Relaxed structures: AuMg

Films of AuMg with (110) faces were cut to different thicknesses. Each has the bulk's composition, and bare surfaces. The in-plane lattice was held at the bulk's, and all atoms relaxed.

The (110) surface of AuMg (Pm-3m), 4.6 Å film, relaxed in PBEsol (Quantum ESPRESSO):
4
Lattice="3.2563 0 0 0 4.6051 0 0 0 15.3018" pbc="T T F"
Mg 1.628 0 6.394
Au 0 2.303 6.668
Au 0 0 8.634
Mg 1.628 2.303 8.908

The (110) surface of AuMg (Pm-3m), 9.2 Å film, relaxed in PBEsol (Quantum ESPRESSO):
8
Lattice="3.2563 0 0 0 4.6051 0 0 0 19.9054" pbc="T T F"
Mg 1.628 0 6.476
Au 0 2.303 6.602
Au 0 0 8.822
Mg 1.628 2.303 8.808
Mg 1.628 0 11.097
Au 0 2.303 11.083
Au 0 0 13.303
Mg 1.628 2.303 13.43
